LiGaSe2 (I-42d)

LiGaSe2 was derived from NaGaSe2 (Cc; itself made from AgGaS2 by substitution) by replacing Na by Li.

How was it computed?
The geometry is from PBEsol (VASP, 520 eV cutoff) under symmetry constraints. Single-point runs followed with the hybrid HSEsol (VASP).

Computing times, on virtual CPUs of a shared server
Method | k-points | One run
PBEsol (VASP) | 6×6×6 | not given
r2SCAN (GPAW) | 6×6×6 | 7.8 min on 2 CPUs
HSEsol (VASP) | 3×3×3 | not given
One run is the wall time to compute the 8-atom cell from scratch, at fixed geometry with those k-points, plus any analysis of its bands, orbitals and charges, which differs between methods.

The cell's proportions changed by 31% as it relaxed.

Where are the atoms?
The crystal is tetragonal (I-42d). Its primitive cell in JSON:
{"lattice_angstrom": [[4.1351, -4.1351, -0.0028], [4.1351, 4.1351, -0.0028], [-4.1314, 0.0, 5.3936]], "species": ["Li", "Li", "Ga", "Ga", "Se", "Se", "Se", "Se"], "fractional": [[0.8805, 0.1305, 0.9938], [0.1305, 0.8805, 0.4938], [0.3805, 0.6305, 0.9938], [0.6305, 0.3805, 0.4938], [0.5055, 0.7392, 0.7438], [0.2718, 0.0055, 0.2438], [0.7392, 0.5055, 0.2438], [0.0055, 0.2718, 0.7438]]}

What does the calculation predict?
Property | PBEsol | HSEsol
Band gap (eV) | 2.12 | 3.12
Formation energy (eV/atom) | −0.885 | n/a
Volume per atom (Å³) | 23.04 | n/a
Mean static permittivity | 8.7 | n/a

In PBEsol the gap is direct; the valence edge is mainly Se p; the conduction edge is mainly Ga s, Se s and Se p.

What has been measured?
The measured lattice constant a is 5.8611 Å (Jomaa, 2023), while PBEsol gives 5.848 Å. The measured lattice constant c is 10.728 Å (Jomaa, 2023), while PBEsol gives 10.781 Å. The measured volume per atom is 23.03 Å³ (Jomaa, 2023), while PBEsol gives 23.04 Å³. The measured band gap is 3.3 eV (Jomaa, 2023; one of 2 reports), while HSEsol gives 3.12 eV.

What is known of its stability?
At 0 K, PBEsol finds no imaginary vibration at the zone centre.